Relaxed structures: V2PtSi2

Films of V2PtSi2 with (100) faces were cut to different thicknesses. Each has the bulk's composition, and bare surfaces. Indices refer to the conventional cell of the ordered crystal (P4/mbm). The in-plane lattice was held at the bulk's, and all atoms relaxed.

V2PtSi2 (P4/mbm), relaxed in vdW-DF3-opt2 (Quantum ESPRESSO):
{"group": "P4/mbm", "cell": {"a": 6.218, "c": 3.477}, "sites": [["Pt", "2b", 0, 0, 0.5], ["Si", "4h", 0.1313, 0.3687, 0.5], ["V", "4g", 0.1673, 0.6673, 0]]}

The (100) surface of V2PtSi2 (P4/mbm), 6.2 Å film, relaxed in r2SCAN (our DFT code):
10
Lattice="6.1945 0 0 0 3.4839 0 0 0 18.1554" pbc="T T F"
Si 2.141 1.742 6.414
V 3.859 0 6.655
Pt 0.134 1.742 7.719
Si 4.044 1.742 8.249
V 2.211 0 8.307
V 5.309 0 9.849
Si 0.947 1.742 9.907
Pt 3.231 1.742 10.436
V 0.762 0 11.5
Si 5.238 1.742 11.741

The (100) surface of V2PtSi2 (P4/mbm), 6.2 Å film, relaxed in PBEsol (our DFT code):
10
Lattice="6.1818 0 0 0 3.4613 0 0 0 18.1554" pbc="T T F"
Si 2.162 1.731 6.459
V 3.914 0 6.702
Pt 0.107 1.731 7.677
Si 4.004 1.731 8.292
V 2.176 0 8.382
V 5.267 0 9.774
Si 0.913 1.731 9.863
Pt 3.198 1.731 10.478
V 0.824 0 11.454
Si 5.253 1.731 11.697

The (100) surface of V2PtSi2 (P4/mbm), 9.3 Å film, relaxed in r2SCAN (our DFT code):
15
Lattice="6.1945 0 0 0 3.4839 0 0 0 21.2463" pbc="T T F"
Si 2.148 1.742 6.483
V 3.874 0 6.711
Pt 0.073 1.742 7.643
Si 3.964 1.742 8.318
V 2.167 0 8.408
V 5.145 0 9.614
Si 0.835 1.742 9.833
Pt 3.097 1.742 10.623
Si 5.36 1.742 11.413
V 1.05 0 11.632
V 4.028 0 12.838
Si 2.23 1.742 12.929
Pt 6.121 1.742 13.603
V 2.32 0 14.535
Si 4.046 1.742 14.764

The (100) surface of V2PtSi2 (P4/mbm), 9.3 Å film, relaxed in PBEsol (our DFT code):
15
Lattice="6.1818 0 0 0 3.4613 0 0 0 21.2463" pbc="T T F"
Si 2.164 1.731 6.518
V 3.94 0 6.726
Pt 0.052 1.731 7.631
Si 3.929 1.731 8.334
V 2.146 0 8.457
V 5.142 0 9.61
Si 0.829 1.731 9.826
Pt 3.091 1.731 10.623
Si 5.353 1.731 11.421
V 1.04 0 11.636
V 4.036 0 12.789
Si 2.253 1.731 12.912
Pt 6.13 1.731 13.615
V 2.242 0 14.52
Si 4.018 1.731 14.728

The (100) surface of V2PtSi2 (P4/mbm), 9.3 Å film, relaxed in vdW-DF3-opt2 (Quantum ESPRESSO):
15
Lattice="6.2174 0 0 0 3.4772 0 0 0 21.2463" pbc="T T F"
Si 2.149 1.739 6.448
V 3.905 0 6.7
Pt 0.06 1.739 7.613
Si 3.967 1.739 8.32
V 2.17 0 8.405
V 5.174 0 9.609
Si 0.837 1.739 9.82
Pt 3.109 1.739 10.623
Si 5.381 1.739 11.426
V 1.043 0 11.638
V 4.047 0 12.841
Si 2.251 1.739 12.926
Pt 6.158 1.739 13.633
V 2.312 0 14.547
Si 4.068 1.739 14.798

The (100) surface of V2PtSi2 (P4/mbm), 12.4 Å film, spin-polarized, relaxed in r2SCAN (our DFT code) (doubtful):
20
Lattice="6.1945 0 0 0 3.4839 0 0 0 24.3373" pbc="T T F"
V 4.225 0 6.485
Si 2.224 1.742 6.538
Pt 0.036 1.742 7.572
Si 3.898 1.742 8.25
V 2.078 0 8.592
V 5.12 0 9.582
Si 0.803 1.742 9.824
Pt 3.102 1.742 10.6
Si 5.369 1.742 11.451
V 1.019 0 11.647
V 4.117 0 12.691
Si 2.272 1.742 12.886
Pt 0.005 1.742 13.737
Si 3.9 1.742 14.513
V 2.023 0 14.755
V 5.176 0 15.745
Si 0.8 1.742 16.087
Pt 3.133 1.742 16.766
Si 5.321 1.742 17.799
V 1.128 0 17.853

The (100) surface of V2PtSi2 (P4/mbm), 12.4 Å film, spin-polarized, relaxed in PBEsol (our DFT code):
20
Lattice="6.1818 0 0 0 3.4613 0 0 0 24.3373" pbc="T T F"
Si 2.231 1.731 6.579
V 4.147 0 6.661
Pt 0.042 1.731 7.594
Si 3.89 1.731 8.319
V 2.089 0 8.576
V 5.117 0 9.589
Si 0.813 1.731 9.821
Pt 3.091 1.731 10.623
Si 5.366 1.731 11.434
V 1.033 0 11.652
V 4.124 0 12.685
Si 2.275 1.731 12.903
Pt 0 1.731 13.714
Si 3.904 1.731 14.516
V 2.026 0 14.748
V 5.18 0 15.761
Si 0.799 1.731 16.018
Pt 3.133 1.731 16.743
V 1.057 0 17.677
Si 5.322 1.731 17.758
